Relaxed structures: HfTaSe2Te2

The amount of Cr in HfTaSe2Te2 was varied, by putting it in place of one Ta atom in cells of 36 and 24 atoms. In each cell the atoms and the lattice relaxed.

Cr substituting for Ta in HfTaSe2Te2 (Cm), 16.7% Cr, spin-polarized, relaxed in r2SCAN+rVV10:
36
Lattice="-4.3603 5.5913 -5.8465 4.3603 5.5913 5.8465 5.8467 0 -11.5126" pbc="T T T"
Se 0.965 5.591 -12.741
Ta -1.383 5.591 -11.559
Te 3.324 3.736 -10.406
Te 3.324 7.447 -10.406
Se 6.798 1.866 -9.913
Se 6.798 9.316 -9.913
Se 6.827 5.591 -9.849
Hf 4.529 1.863 -8.594
Hf 4.508 5.591 -8.581
Hf 4.529 9.319 -8.594
Te 1.864 1.87 -7.486
Te 1.825 5.591 -7.51
Te 1.864 9.313 -7.486
Se -1.972 5.591 -6.963
Se 5.317 3.729 -6.886
Se 5.317 7.453 -6.886
Cr -4.295 5.591 -5.813
Ta 2.979 3.783 -5.735
Ta 2.979 7.4 -5.735
Te 0.405 3.714 -4.636
Te 7.734 5.591 -4.577
Te 0.405 7.469 -4.636
Se 3.889 1.879 -4.146
Se 3.892 5.591 -4.102
Se 3.889 9.303 -4.146
Hf 1.616 1.859 -2.782
Hf 1.565 5.591 -2.804
Hf 1.616 9.324 -2.782
Te -1.028 1.837 -1.679
Te -1.078 5.591 -1.735
Te -1.028 9.346 -1.679
Se 2.421 3.747 -1.118
Se 2.421 7.436 -1.118
Ta 0.077 3.746 0.065
Ta 0.077 7.437 0.065
Te 4.778 5.591 1.216

Cr substituting for Ta in HfTaSe2Te2 (Cm), 16.7% Cr, spin-polarized, relaxed in rVV10:
36
Lattice="-4.3512 5.6551 -5.8826 4.3512 5.6551 5.8826 5.9144 0 -11.6435" pbc="T T T"
Se 1.045 5.655 -12.855
Ta -1.341 5.655 -11.659
Te 3.351 3.777 -10.53
Te 3.351 7.533 -10.53
Se 6.886 1.879 -10.029
Se 6.886 9.431 -10.029
Se 6.921 5.655 -9.948
Hf 4.59 1.887 -8.697
Hf 4.56 5.655 -8.677
Hf 4.59 9.423 -8.697
Te 1.878 1.89 -7.579
Te 1.836 5.655 -7.601
Te 1.878 9.42 -7.579
Se 5.389 3.772 -6.962
Se -1.938 5.655 -6.999
Se 5.389 7.538 -6.962
Cr -4.292 5.655 -5.851
Ta 3.011 3.824 -5.794
Ta 3.011 7.487 -5.794
Te 0.397 3.756 -4.691
Te 7.761 5.655 -4.669
Te 0.397 7.554 -4.691
Se 3.942 1.899 -4.183
Se 3.942 9.411 -4.183
Se 3.951 5.655 -4.141
Hf 1.632 1.88 -2.81
Hf 1.584 5.655 -2.837
Hf 1.632 9.43 -2.81
Te -1.105 5.655 -1.765
Te -1.05 1.853 -1.698
Te -1.05 9.457 -1.698
Se 2.463 3.788 -1.128
Se 2.463 7.522 -1.128
Ta 0.08 3.799 0.062
Ta 0.08 7.511 0.062
Te 4.76 5.655 1.198

Cr substituting for Ta in HfTaSe2Te2 (Cm), 25% Cr, spin-polarized, relaxed in r2SCAN+rVV10:
24
Lattice="0 7.4868 0 2.9277 3.7434 -5.7652 -11.6246 -3.7434 -5.9268" pbc="T T T"
Ta -8.631 3.743 -11.548
Se -7.753 1.863 -10.105
Se -7.753 5.623 -10.105
Hf -10.016 1.862 -8.716
Hf -10.016 5.625 -8.716
Te -5.42 3.743 -7.581
Te -5.416 7.487 -7.578
Se -9.199 0 -7.067
Se -9.268 3.743 -7.053
Se -1.944 1.872 -6.978
Se -1.944 5.615 -6.978
Cr -11.588 3.743 -5.923
Ta -4.289 1.874 -5.81
Ta -4.289 5.613 -5.81
Te -6.868 1.872 -4.731
Te -6.868 5.615 -4.731
Te 0.435 7.487 -4.677
Te 0.458 3.743 -4.644
Se -3.382 0 -4.213
Se -3.378 3.743 -4.212
Hf -5.681 0 -2.9
Hf -5.683 3.743 -2.9
Te -1.021 1.837 -1.708
Te -1.021 5.649 -1.708

Cr substituting for Ta in HfTaSe2Te2 (Cm), 25% Cr, spin-polarized, relaxed in rVV10:
24
Lattice="0 7.5632 0 2.9592 3.7816 -5.8229 -11.6445 -3.7816 -5.9329" pbc="T T T"
Ta -8.623 3.782 -11.603
Se -7.717 1.873 -10.151
Se -7.717 5.69 -10.151
Hf -10.014 1.878 -8.75
Hf -10.014 5.685 -8.75
Te -5.444 3.782 -7.638
Te -5.437 7.563 -7.636
Se -9.173 0 -7.081
Se -9.263 3.782 -7.058
Se -1.9 1.892 -7.016
Se -1.9 5.671 -7.016
Cr -11.612 3.782 -5.93
Ta -4.281 1.892 -5.839
Ta -4.281 5.671 -5.839
Te -6.906 1.892 -4.757
Te -6.906 5.671 -4.757
Te 0.454 3.782 -4.7
Te 0.424 7.563 -4.735
Se -3.354 0 -4.216
Se -3.346 3.782 -4.215
Hf -5.693 0 -2.904
Hf -5.691 3.782 -2.902
Te -1.039 1.847 -1.733
Te -1.039 5.716 -1.733
